Tetragonal HfZrIr2Co2Pb2 from first principles

HfZrIr2Co2Pb2 was derived from HfZrIr2Co2In2 (P-4m2) by replacing In by Pb.

Structure relaxed by PBEsol in our DFT code. Also run on that structure: MGGAC (VASP). Relaxed separately: the machine-learned potential MACE-MPA-0 and r2SCAN (our DFT code).

Computing times, on virtual CPUs of a shared AMD EPYC server
Method | k-points | One run
PBEsol (our DFT code) | 8×8×6 | 2.2 min on 1 CPU
MGGAC (VASP) | 8×8×6 | not given
r2SCAN (our DFT code) | 8×8×6 | 2.2 min on 1 CPU
HSE06 (our DFT code) | 7×7×5 | 73 s on 12 CPUs
MACE-MPA-0 | n/a | under 1 s on 1 CPU
PBEsol+DMFT (w2dynamics) | 8×8×6 | not given
One run is the wall time to compute the 8-atom cell from scratch, at fixed geometry with those k-points, plus any analysis of its bands, orbitals and charges, which differs between methods. DMFT's k-points and times are for primitive cells, which can have fewer atoms, and one run covers its bands and all the iterations of its loop.

MGGAC is a meta-GGA whose exchange comes from a model hole and depends on the kinetic energy density alone. The density of states is a broadened average over interpolated bands, and can be 20% or more from the value at the Fermi level itself. Bulk HfZrIr2Co2Pb2 was computed with parallel spins. At its relaxed geometry under PBEsol, the lower of two antiparallel starts ends within 15 meV per magnetic atom, so the true order is left open.

Property | Method and value
Formation energy (eV/atom) | PBEsol gives −0.161, MACE-MPA-0 gives −0.174
Spin moment per atom (μB) | PBEsol gives 0.25, MGGAC gives 0.50, r2SCAN gives 0.50
Volume per atom (Å³) | PBEsol gives 16.65, MACE-MPA-0 gives 17.27
Bulk modulus (GPa) | PBEsol gives 174, MACE-MPA-0 gives 174
Density of states at E_F (states/eV per atom) | PBEsol gives 0.62, MGGAC gives 0.10, r2SCAN gives 0.09
Shear modulus (GPa) | PBEsol gives 43, MACE-MPA-0 gives 43
Debye temperature from elasticity (K) | PBEsol gives 226, MACE-MPA-0 gives 227
Highest phonon at Γ (cm⁻¹) | PBEsol gives 194, MACE-MPA-0 gives 183

It has no band gap in PBEsol. Dynamical mean-field theory (PBEsol+DMFT in w2dynamics; U = 7.3 eV and J = 0.88 eV on Co d) describes the paramagnet at 600 K. Such results depend on U and J. The paramagnet is a bad metal, in which d electrons of Co scatter too strongly to form quasiparticles, so it has no mass enhancement. It has unscreened d moments of up to 1.1 μB.

At 0 K, PBEsol finds no imaginary vibration at the zone centre.

The crystal is tetragonal (P-4m2). Its primitive cell in fractional coordinates:
a, b, c = 4.364, 4.364, 6.995 Å; α, β, γ = 90°, 90°, 90°
Co 0 0.5 0.2448
Co 0.5 0 0.7552
Zr 0.5 0.5 0.5
Pb 0.5 0.5 0
Pb 0 0 0.5
Hf 0 0 0
Ir 0 0.5 0.7528
Ir 0.5 0 0.2472